Relaxed structures: PtPd2NiSi4

In PtPd2NiSi4, every Pd atom was replaced by Co, Cu or Ir. Each began in the structure of PtPd2NiSi4, and the atoms and the lattice relaxed within its symmetry.

PtCu2NiSi4 (Pm), held on the lattice of PtPd2NiSi4, relaxed in PBE:
{"group": "Pm", "cell": {"a": 5.519, "b": 3.506, "c": 5.98, "beta": 90.27}, "sites": [["Cu", "1a", 0.4999, 0, 0.6806], ["Cu", "1b", 0.4957, 0.5, 0.3195], ["Ni", "1b", 0.998, 0.5, 0.1976], ["Pt", "1a", 0.0021, 0, 0.8112], ["Si", "1a", 0.1703, 0, 0.408], ["Si", "1a", 0.6716, 0, 0.0772], ["Si", "1b", 0.3289, 0.5, 0.9397], ["Si", "1b", 0.8334, 0.5, 0.5662]]}
